Relaxed structures: Al8P3As5

One point defect at a time was put into Al8P3As5: As-on-Al antisite (site 1 of 8); As-on-P antisite (site 2 of 3); As vacancy (site 1 of 5). The perfect cell has 32 atoms. Its lattice was held, and the atoms relaxed.

Al8P3As5 (Cm), relaxed in PBE (GPAW):
{"group": "Cm", "cell": {"a": 26.196, "b": 3.997, "c": 6.917, "beta": 95.02}, "sites": [["Al", "2a", 0.0016, 0.5, 0.5008], ["Al", "2a", 0.0032, 0, 0.0009], ["Al", "2a", 0.1223, 0, 0.3754], ["Al", "2a", 0.1229, 0.5, 0.873], ["Al", "2a", 0.2491, 0.5, 0.2494], ["Al", "2a", 0.2519, 0, 0.751], ["Al", "2a", 0.3741, 0.5, 0.6318], ["Al", "2a", 0.3748, 0, 0.1179], ["As", "2a", 0.2173, 0, 0.4079], ["As", "2a", 0.2181, 0.5, 0.9039], ["As", "2a", 0.3437, 0.5, 0.2816], ["As", "2a", 0.4691, 0.5, 0.658], ["As", "2a", 0.4699, 0, 0.155], ["P", "2a", 0.0932, 0.5, 0.5312], ["P", "2a", 0.0947, 0, 0.0314], ["P", "2a", 0.3439, 0, 0.7809]]}

A neutral As-on-Al antisite (site 1 of 8) in Al8P3As5 (Cm), 32-atom cell, relaxed in PBE (GPAW):
32
Lattice="-0.6071 -3.9972 6.89 0.6071 -3.9972 -6.89 13.0979 1.9986 0.004" pbc="T T T"
As 9.435 -1.998 -4.945
Al 3.609 -3.993 -4.291
As 6.063 -3.99 -4.059
Al 0.362 -5.982 -3.429
Al 0.361 -2.014 -3.428
P 2.73 -2.001 -3.229
Al 10.022 -1.995 -2.537
As 12.493 -1.998 -2.356
Al 6.788 -3.995 -1.712
Al 6.745 -0.002 -1.717
P 9.166 -3.994 -1.505
P 9.136 -0.003 -1.509
Al 3.335 -5.987 -0.878
Al 3.326 -2.005 -0.882
As 5.801 -5.984 -0.666
As 5.786 -2.01 -0.674
Al 0.106 -3.997 -0.014
As 0.086 -0.002 0.014
P 2.475 -3.997 0.212
P 2.632 0.002 0.229
Al 9.709 -3.983 0.824
Al 9.699 -0.016 0.819
As 12.155 -3.897 1.121
As 12.148 -0.103 1.121
Al 6.368 -5.996 1.721
Al 6.324 -1.998 1.717
As 8.766 -2.001 1.943
Al 2.969 -4 2.587
As 5.428 -4.004 2.813
P 2.13 -1.995 3.661
Al 9.382 -2.002 4.341
As 11.846 -2 4.432

A neutral As-on-P antisite (site 2 of 3) in Al8P3As5 (Cm), 32-atom cell, relaxed in PBE (GPAW):
32
Lattice="-0.6071 -3.9972 6.89 0.6071 -3.9972 -6.89 13.0979 1.9986 0.004" pbc="T T T"
As 9.44 -1.998 -4.946
Al 3.6 -3.997 -4.251
As 6.066 -3.995 -4.065
Al 0.346 -2.001 -3.438
P 2.726 -1.997 -3.23
Al 10.027 -1.996 -2.536
As 12.498 -1.997 -2.353
Al 6.783 -3.997 -1.71
Al 6.752 0 -1.714
P 9.164 -3.997 -1.505
P 9.142 -0.001 -1.508
Al 3.323 -5.954 -0.897
Al 3.321 -2.041 -0.897
As 5.79 -5.987 -0.664
As 5.787 -2.007 -0.666
Al 0.082 -3.997 0.003
Al 0.013 0 0.001
P 2.462 -3.997 0.218
As 2.461 0 0.217
Al 9.74 -3.991 0.821
Al 9.734 -0.006 0.817
As 12.2 -3.986 1.078
As 12.196 -0.012 1.076
Al 6.375 -5.996 1.721
Al 6.362 -1.999 1.72
As 8.814 -1.999 1.942
Al 2.982 -3.998 2.588
As 5.444 -3.999 2.813
Al -0.265 -1.997 3.451
P 2.119 -2 3.659
Al 9.411 -2.001 4.347
As 11.877 -2 4.523

A neutral As vacancy (site 1 of 5) in Al8P3As5 (Cm), 32-atom cell, spin-polarized, relaxed in PBE (GPAW):
31
Lattice="-0.6071 -3.9972 6.89 0.6071 -3.9972 -6.89 13.0979 1.9986 0.004" pbc="T T T"
Al 7.03 -2.015 -5.185
As 9.518 -1.99 -4.991
Al 3.558 -4.021 -4.307
As 6.041 -3.991 -4.092
Al 0.341 -2.001 -3.449
P 2.734 -2.009 -3.22
Al 10.008 -1.977 -2.561
As 12.491 -2.004 -2.335
Al 6.714 -4.006 -1.713
Al 6.79 0.011 -1.693
P 9.117 -3.979 -1.525
P 9.209 0.043 -1.519
Al 3.187 -6.074 -0.821
Al 3.264 -2.012 -0.848
As 5.713 -6.017 -0.652
As 5.756 -1.985 -0.667
Al 0.027 -3.985 0.077
Al 12.871 1.762 0.121
P 2.425 -4.015 0.247
P 2.256 -0.097 0.257
Al 10.176 0.171 0.721
Al 9.724 -3.924 0.812
As 12.179 -4.031 1.074
Al 6.465 -1.934 1.686
As 8.97 -1.81 1.835
Al 3.036 -4.017 2.601
As 5.549 -3.968 2.797
Al -0.257 -2.047 3.502
P 2.121 -2.033 3.675
Al 9.398 -1.96 4.274
As 11.853 -2.031 4.557
